Relaxed structures: W2Mo3C5

One point defect at a time was put into W2Mo3C5: C vacancy (site 1 of 3); W vacancy. The perfect cell has 40 atoms. Its lattice was held, and the atoms relaxed.

W2Mo3C5 (P-6m2), relaxed in PBE (GPAW):
{"group": "P-6m2", "cell": {"a": 2.917, "c": 14.162}, "sites": [["C", "1d", "1/3", "2/3", 0.5], ["C", "2h", "1/3", "2/3", 0.0999], ["C", "2h", "1/3", "2/3", 0.3004], ["Mo", "1a", 0, 0, 0], ["Mo", "2g", 0, 0, 0.4004], ["W", "2g", 0, 0, 0.2002]]}

A neutral C vacancy (site 1 of 3) in W2Mo3C5 (P-6m2), 40-atom cell, relaxed in PBE (GPAW):
{"group": "P3m1", "cell": {"a": 5.833, "c": 14.162}, "sites": [["C", "1a", 0, 0, 0.0991], ["C", "1a", 0, 0, 0.3007], ["C", "1a", 0, 0, 0.4997], ["C", "1a", 0, 0, 0.6999], ["C", "3d", 0.0002, 0.5001, 0.5001], ["C", "3d", 0.5, 0, 0.3002], ["C", "3d", 0.501, 0.002, 0.9], ["C", "3d", 0.5012, 0.0025, 0.7001], ["C", "3d", 0.5013, 0.0026, 0.0996], ["Mo", "1b", "1/3", "2/3", 0.4004], ["Mo", "1b", "1/3", "2/3", 0.5987], ["Mo", "1b", "1/3", "2/3", 0.9997], ["Mo", "3d", 0.3322, 0.1661, 0.5993], ["Mo", "3d", 0.3328, 0.1664, 0.0019], ["Mo", "3d", 0.3335, 0.1667, 0.4004], ["W", "1b", "1/3", "2/3", 0.2011], ["W", "1b", "1/3", "2/3", 0.8001], ["W", "3d", 0.3323, 0.1661, 0.2006], ["W", "3d", 0.3326, 0.1663, 0.7978]]}

A neutral W vacancy in W2Mo3C5 (P-6m2), 40-atom cell, relaxed in PBE (GPAW):
{"group": "P3m1", "cell": {"a": 5.833, "c": 14.162}, "sites": [["C", "1c", "2/3", "1/3", 0.1017], ["C", "1c", "2/3", "1/3", 0.3003], ["C", "1c", "2/3", "1/3", 0.4979], ["C", "1c", "2/3", "1/3", 0.7029], ["C", "1c", "2/3", "1/3", 0.8968], ["C", "3d", 0.1654, 0.3308, 0.3003], ["C", "3d", 0.1664, 0.3329, 0.5019], ["C", "3d", 0.1665, 0.3331, 0.0981], ["C", "3d", 0.1752, 0.3503, 0.9023], ["C", "3d", 0.1752, 0.3505, 0.6974], ["Mo", "1a", 0, 0, 0.402], ["Mo", "1a", 0, 0, 0.6073], ["Mo", "1a", 0, 0, 0.9926], ["Mo", "3d", 0.0003, 0.5001, 0.6008], ["Mo", "3d", 0.0004, 0.5002, 0.9988], ["Mo", "3d", 0.5002, 0.0003, 0.401], ["W", "1a", 0, 0, 0.1986], ["W", "3d", 0.0098, 0.5049, 0.7998], ["W", "3d", 0.5002, 0.0005, 0.1996]]}
